Eu3Sm2Sn3 (P63/mcm)

The starting structure is that of Sm5Pb3 (P63/mcm), with the Sm on one of its sites replaced by Eu, and Pb replaced by Sn.

VASP relaxed the atoms and the lattice in PBE+U, with PBE PAW potentials (Sn_d, Sm_3, Eu), a 520 eV cutoff, Gaussian smearing of 0.1 eV, U = 6 eV on Eu f and 3×3×4 k-points along the computed cell's own vectors. The spins are collinear and spin–orbit coupling is left out, so no moment has an orbital part. An atom's moment is the part within a sphere round it, so the atoms' moments needn't add up to the cell's. In a test, a search of spin orders like the one below ended with antiparallel spins for three in four known antiferromagnets, and with parallel ones for seven in eight ferromagnets.

Computing times, on virtual CPUs of a shared server
Method | k-points | Work | Runs | Total CPU time
PBE+U (VASP) | 3×3×4 | 1 cell of 16 atoms, relaxed | 7 | 52 h
A total includes any relaxation, mostly from another method's geometry, and further runs for band edges, spin states, other properties or references, whose cells and meshes can differ.

The 4f electrons of Sm are frozen in the core, as in Sm³⁺, so no computed moment includes theirs. By Hund's rules the free ion has 0.71 μB, from spin and orbit together, and a crystal's field can lower that. The PBE+U formation energy is against the pure elements, each relaxed by the same method, and has no fitted corrections. In a test on known compounds, such values lay typically 0.05 eV per atom from measured enthalpies, and over 0.18 in one case of ten. It doesn't show whether the crystal is stable against other compounds.

Property | Method and value
Net spin moment of the 16-atom cell, without the 4f electrons of Sm | PBE+U gives 44.50 μB
Formation energy | PBE+U gives −0.632 eV/atom
Volume | PBE+U gives 33.97 Å³ per atom

In PBE+U the state given has parallel spins, and no gap or one of under 0.1 eV. Its spins started with sizes of 7 μB on Eu. The crystal was first relaxed from a start with parallel spins, and two other patterns of signs were then tried at that geometry. The first state is the one given. The nearest other had antiparallel spins that don't cancel, with a net moment of 30.00 μB for this cell, and lay 15 meV per atom of Eu above it. An order that wasn't tried may lie lower. The relaxation kept the symmetry of the atoms and their starting spins. Any distortions of under 0.02 Å were then averaged out.

The crystal is hexagonal, P63/mcm (No. 193), with a = 9.420 Å, c = 7.073 Å. These and the sites are of the conventional cell, and the computed one has 16 atoms.

Element | Site | Position | Spin moment in PBE+U, without the 4f electrons of Sm (μB)
Sn | 6g | 0, 0.5938, 1/4 | 0.00
Sm | 4d | 1/3, 2/3, 0 | −0.02
Eu | 6g | 0, 0.2466, 1/4 | 6.79